Relaxed structures: HfO2

A uniaxial stress strained HfO2 along [100]. Positive strain is tensile. The atoms and the rest of the lattice relaxed, so that the only stress is the imposed one.

HfO2 (Pbca), relaxed in PBEsol (VASP):
{"group": "Pbca", "cell": {"a": 5.024, "b": 9.944, "c": 5.196}, "sites": [["Hf", "8c", 0.2454, 0.6152, 0.5359], ["O", "8c", 0.0024, 0.5232, 0.2385], ["O", "8c", 0.1276, 0.2097, 0.8747]]}

HfO2 (Pbca), -1% uniaxial strain along [100], relaxed in r2SCAN (VASP):
{"group": "Pbca", "cell": {"a": 4.99, "b": 9.994, "c": 5.217}, "sites": [["Hf", "8c", 0.245, 0.6155, 0.535], ["O", "8c", 0.0023, 0.5229, 0.2387], ["O", "8c", 0.1298, 0.2097, 0.8749]]}

HfO2 (Pbca), -1% uniaxial strain along [100], relaxed in PBEsol (VASP):
{"group": "Pbca", "cell": {"a": 4.974, "b": 9.97, "c": 5.208}, "sites": [["Hf", "8c", 0.2455, 0.6153, 0.5356], ["O", "8c", 0.0025, 0.5232, 0.2386], ["O", "8c", 0.1301, 0.2092, 0.8758]]}

HfO2 (Pbca), +1% uniaxial strain along [100], relaxed in r2SCAN (VASP):
{"group": "Pbca", "cell": {"a": 5.09, "b": 9.943, "c": 5.196}, "sites": [["Hf", "8c", 0.245, 0.6153, 0.5355], ["O", "8c", 0.0021, 0.523, 0.2384], ["O", "8c", 0.1258, 0.2106, 0.8731]]}

HfO2 (Pbca), +1% uniaxial strain along [100], relaxed in PBEsol (VASP):
{"group": "Pbca", "cell": {"a": 5.075, "b": 9.917, "c": 5.186}, "sites": [["Hf", "8c", 0.2454, 0.6151, 0.5361], ["O", "8c", 0.0023, 0.5233, 0.2383], ["O", "8c", 0.1256, 0.2101, 0.8739]]}

HfO2 (Pbca), +2% uniaxial strain along [100], relaxed in r2SCAN (VASP):
{"group": "Pbca", "cell": {"a": 5.141, "b": 9.916, "c": 5.186}, "sites": [["Hf", "8c", 0.2449, 0.6152, 0.5358], ["O", "8c", 0.002, 0.5231, 0.2382], ["O", "8c", 0.1248, 0.2108, 0.8726]]}

HfO2 (Pbca), +2% uniaxial strain along [100], relaxed in PBEsol (VASP):
{"group": "Pbca", "cell": {"a": 5.125, "b": 9.89, "c": 5.175}, "sites": [["Hf", "8c", 0.2454, 0.615, 0.5364], ["O", "8c", 0.0022, 0.5235, 0.2381], ["O", "8c", 0.1242, 0.2104, 0.8732]]}

HfO2 (Pbca), +2% uniaxial strain along [100], other dimensions held, relaxed in r2SCAN (VASP):
{"group": "Pbca", "cell": {"a": 5.141, "b": 9.969, "c": 5.206}, "sites": [["Hf", "8c", 0.2455, 0.6154, 0.5359], ["O", "8c", 0.0018, 0.5226, 0.2384], ["O", "8c", 0.1234, 0.2114, 0.8715]]}

HfO2 (Pbca), +2% uniaxial strain along [100], other dimensions held, relaxed in PBEsol (VASP):
{"group": "Pbca", "cell": {"a": 5.125, "b": 9.944, "c": 5.196}, "sites": [["Hf", "8c", 0.246, 0.6152, 0.5365], ["O", "8c", 0.002, 0.5228, 0.2383], ["O", "8c", 0.1224, 0.211, 0.872]]}
